Relaxed structures: Si3N4

The amount of Mg in Si3N4 was varied, by putting it in place of one Si atom (6-fold site) in cells of 56 and 14 atoms. In each cell the atoms and the lattice relaxed.

Si3N4 (Fd-3m), relaxed in vdW-DF2 (VASP):
{"group": "Fd-3m", "origin": 2, "cell": {"a": 7.879}, "sites": [["N", "32e", 0.0075, 0.0075, 0.7425], ["Si", "8a", 0.125, 0.125, 0.125], ["Si", "16d", 0, 0, 0.5]]}

Mg substituting for Si (6-fold site) in Si3N4 (Fd-3m), 4.17% Mg, relaxed in r2SCAN (our DFT code):
{"group": "R-3m", "cell": {"a": 10.991, "c": 13.407}, "sites": [["Mg", "3b", 0, 0, 0.5], ["N", "6c", 0, 0, 0.2568], ["N", "18h", 0.0002, 0.5001, 0.743], ["N", "18h", 0.0838, 0.1677, 0.405], ["N", "18h", 0.0881, 0.1762, 0.9194], ["N", "36i", 0.0117, 0.2567, 0.7486], ["Si", "6c", 0, 0, 0.1248], ["Si", "9d", 0, 0.5, 0.5], ["Si", "18f", 0, 0.2494, 0], ["Si", "18h", 0.0015, 0.5007, 0.8766], ["Si", "18h", 0.0833, 0.1666, 0.6658]]}

Mg substituting for Si (6-fold site) in Si3N4 (Fd-3m), 4.17% Mg, relaxed in PBEsol (our DFT code):
{"group": "R-3m", "cell": {"a": 11.009, "c": 13.427}, "sites": [["Mg", "3b", 0, 0, 0.5], ["N", "6c", 0, 0, 0.2569], ["N", "18h", 0.0003, 0.5001, 0.7429], ["N", "18h", 0.0839, 0.1677, 0.4049], ["N", "18h", 0.0881, 0.1762, 0.9194], ["N", "36i", 0.0118, 0.2567, 0.7486], ["Si", "6c", 0, 0, 0.1248], ["Si", "9d", 0, 0.5, 0.5], ["Si", "18f", 0, 0.2494, 0], ["Si", "18h", 0.0016, 0.5008, 0.8766], ["Si", "18h", 0.0833, 0.1666, 0.6658]]}

Mg substituting for Si (6-fold site) in Si3N4 (Fd-3m), 4.17% Mg, relaxed in vdW-DF2 (VASP):
{"group": "R-3m", "cell": {"a": 11.204, "c": 13.658}, "sites": [["Mg", "3b", 0, 0, 0.5], ["N", "6c", 0, 0, 0.2575], ["N", "18h", 0.0002, 0.5001, 0.7429], ["N", "18h", 0.0837, 0.1675, 0.4058], ["N", "18h", 0.0881, 0.1762, 0.9194], ["N", "36i", 0.0118, 0.2566, 0.7484], ["Si", "6c", 0, 0, 0.1251], ["Si", "9d", 0, 0.5, 0.5], ["Si", "18f", 0, 0.2493, 0], ["Si", "18h", 0.0014, 0.5007, 0.8768], ["Si", "18h", 0.0833, 0.1667, 0.6653]]}

Mg substituting for Si (6-fold site) in Si3N4 (Fd-3m), 4.17% Mg, relaxed in LDA (GPAW):
{"group": "R-3m", "cell": {"a": 10.964, "c": 13.368}, "sites": [["Mg", "3b", 0, 0, 0.5], ["N", "6c", 0, 0, 0.257], ["N", "18h", 0.0003, 0.5001, 0.7429], ["N", "18h", 0.0837, 0.1674, 0.4052], ["N", "18h", 0.0881, 0.1762, 0.9194], ["N", "36i", 0.0117, 0.2566, 0.7485], ["Si", "6c", 0, 0, 0.1248], ["Si", "9d", 0, 0.5, 0.5], ["Si", "18f", 0, 0.2495, 0], ["Si", "18h", 0.0016, 0.5008, 0.8765], ["Si", "18h", 0.0833, 0.1666, 0.6657]]}

Mg substituting for Si (6-fold site) in Si3N4 (Fd-3m), 16.7% Mg, spin-polarized, relaxed in r2SCAN (our DFT code):
{"group": "R-3m", "cell": {"a": 5.601, "c": 13.391}, "sites": [["Mg", "3a", 0, 0, 0], ["N", "6c", 0, 0, 0.2437], ["N", "18h", 0.0042, 0.5021, 0.7599], ["Si", "6c", 0, 0, 0.3785], ["Si", "9d", 0, 0.5, 0.5]]}

Mg substituting for Si (6-fold site) in Si3N4 (Fd-3m), 16.7% Mg, spin-polarized, relaxed in PBEsol (our DFT code):
{"group": "R-3m", "cell": {"a": 5.606, "c": 13.409}, "sites": [["Mg", "3a", 0, 0, 0], ["N", "6c", 0, 0, 0.2436], ["N", "18h", 0.0045, 0.5023, 0.7599], ["Si", "6c", 0, 0, 0.3787], ["Si", "9d", 0, 0.5, 0.5]]}

Mg substituting for Si (6-fold site) in Si3N4 (Fd-3m), 16.7% Mg, spin-polarized, relaxed in vdW-DF2 (VASP):
{"group": "R-3m", "cell": {"a": 5.714, "c": 13.61}, "sites": [["Mg", "3a", 0, 0, 0], ["N", "6c", 0, 0, 0.2431], ["N", "18h", 0.0043, 0.5022, 0.7591], ["Si", "6c", 0, 0, 0.379], ["Si", "9d", 0, 0.5, 0.5]]}

Mg substituting for Si (6-fold site) in Si3N4 (Fd-3m), 16.7% Mg, spin-polarized, relaxed in LDA (GPAW) (doubtful):
{"group": "R-3m", "cell": {"a": 5.587, "c": 13.284}, "sites": [["Mg", "3a", 0, 0, 0], ["N", "6c", 0, 0, 0.2433], ["N", "18h", 0.0047, 0.5023, 0.7595], ["Si", "6c", 0, 0, 0.3787], ["Si", "9d", 0, 0.5, 0.5]]}
